Relaxed structures: MnFe4Co

Films of MnFe4Co with (11-20) faces were cut to different thicknesses. Each has the bulk's composition, and bare surfaces. The in-plane lattice was held at the bulk's, and all atoms relaxed.

The (11-20) surface of MnFe4Co (P3m1), 3.6 Å film, relaxed in PBEsol (doubtful):
18
Lattice="11.5845 0 0 0 4.2147 0 0 0 15.433" pbc="T T F"
Mn 10.61 0.199 6.593
Co 6.808 0.656 6.605
Fe 2.887 1.234 6.621
Fe 0.981 2.963 6.605
Fe 8.688 3.49 6.606
Fe 4.794 4.042 6.6
Fe 0.886 0.854 7.717
Fe 8.742 1.408 7.717
Fe 4.702 1.927 7.717
Mn 10.689 2.45 7.717
Co 6.78 2.746 7.717
Fe 2.927 3.379 7.717
Mn 10.61 0.199 8.84
Co 6.808 0.656 8.828
Fe 2.887 1.234 8.812
Fe 0.981 2.963 8.828
Fe 8.688 3.49 8.827
Fe 4.794 4.042 8.833

The (11-20) surface of MnFe4Co (P3m1), 3.6 Å film, relaxed in r2SCAN (doubtful):
18
Lattice="11.6061 0 0 0 4.2227 0 0 0 15.433" pbc="T T F"
Mn 10.623 0.162 6.608
Co 6.81 0.669 6.608
Fe 2.899 1.242 6.624
Fe 0.99 2.941 6.602
Fe 8.694 3.52 6.607
Fe 4.808 4.068 6.6
Fe 0.898 0.825 7.717
Fe 8.753 1.443 7.717
Fe 4.706 1.96 7.717
Mn 10.73 2.424 7.717
Co 6.793 2.751 7.717
Fe 2.927 3.4 7.717
Mn 10.623 0.162 8.825
Co 6.81 0.669 8.825
Fe 2.899 1.242 8.809
Fe 0.99 2.941 8.831
Fe 8.694 3.52 8.826
Fe 4.808 4.068 8.833

The (11-20) surface of MnFe4Co (P3m1), 4.9 Å film, spin-polarized, relaxed in PBEsol (doubtful):
24
Lattice="11.5845 0 0 0 4.2147 0 0 0 16.6495" pbc="T T F"
Fe 2.854 1.224 6.284
Fe 4.916 3.345 6.318
Fe 1.056 3.365 6.338
Mn 10.595 0.595 6.475
Co 6.774 0.737 6.488
Fe 8.544 3.377 6.468
Fe 1.005 1.241 7.634
Fe 4.77 1.2 7.599
Mn 10.64 2.757 7.606
Fe 2.927 3.326 7.606
Fe 8.719 1.297 7.688
Co 6.707 2.822 7.689
Mn 10.64 0.65 9.044
Co 6.707 0.715 8.96
Fe 2.927 1.219 9.043
Fe 1.005 3.349 9.016
Fe 8.719 3.405 8.961
Fe 4.77 3.308 9.05
Fe 8.544 1.27 10.182
Mn 10.595 2.703 10.174
Co 6.774 2.844 10.161
Fe 4.916 1.237 10.331
Fe 1.056 1.258 10.312
Fe 2.854 3.331 10.365

The (11-20) surface of MnFe4Co (P3m1), 6.1 Å film, spin-polarized, relaxed in PBEsol (doubtful):
30
Lattice="11.5845 0 0 0 4.2147 0 0 0 17.866" pbc="T T F"
Fe 2.886 0.756 6.474
Co 6.731 0.773 6.51
Mn 10.667 0.78 6.456
Fe 1.019 3.431 6.531
Fe 4.842 3.457 6.462
Fe 8.617 3.478 6.492
Fe 4.787 1.337 7.664
Fe 0.991 1.389 7.733
Fe 8.704 1.357 7.681
Fe 2.902 2.813 7.711
Co 6.745 2.855 7.668
Mn 10.614 2.86 7.685
Fe 2.907 0.677 8.933
Co 6.759 0.73 8.933
Mn 10.61 0.723 8.933
Fe 0.96 3.489 8.933
Fe 4.796 3.505 8.933
Fe 8.72 3.524 8.933
Fe 0.991 1.389 10.133
Fe 4.787 1.337 10.202
Fe 8.704 1.357 10.185
Fe 2.902 2.813 10.155
Co 6.745 2.855 10.198
Mn 10.614 2.86 10.181
Fe 1.019 3.431 11.335
Fe 2.886 0.756 11.392
Co 6.731 0.773 11.356
Mn 10.667 0.78 11.41
Fe 4.842 3.457 11.404
Fe 8.617 3.478 11.374

The (11-20) surface of MnFe4Co (P3m1), 7.3 Å film, spin-polarized, relaxed in PBEsol (doubtful):
36
Lattice="11.5845 0 0 0 4.2147 0 0 0 19.0825" pbc="T T F"
Mn 10.658 0.781 6.45
Fe 2.886 0.756 6.5
Co 6.732 0.777 6.526
Fe 1.032 3.419 6.509
Fe 4.847 3.472 6.482
Fe 8.603 3.471 6.493
Fe 0.983 1.377 7.734
Fe 4.787 1.36 7.714
Fe 8.703 1.356 7.702
Fe 2.916 2.83 7.724
Co 6.738 2.842 7.692
Mn 10.616 2.86 7.672
Co 6.756 0.709 8.934
Mn 10.619 0.704 8.941
Fe 0.966 3.505 8.929
Fe 8.726 3.517 8.943
Fe 2.901 0.676 8.956
Fe 4.79 3.521 8.951
Fe 4.79 1.414 10.131
Fe 8.726 1.41 10.14
Fe 2.901 2.784 10.127
Co 6.756 2.816 10.148
Mn 10.619 2.811 10.142
Fe 0.966 1.398 10.153
Fe 0.983 3.484 11.348
Fe 2.916 0.722 11.358
Co 6.738 0.734 11.391
Mn 10.616 0.752 11.41
Fe 4.787 3.467 11.369
Fe 8.703 3.464 11.381
Fe 1.032 1.312 12.573
Fe 4.847 1.365 12.601
Fe 8.603 1.364 12.59
Fe 2.886 2.863 12.582
Co 6.732 2.884 12.556
Mn 10.658 2.888 12.633
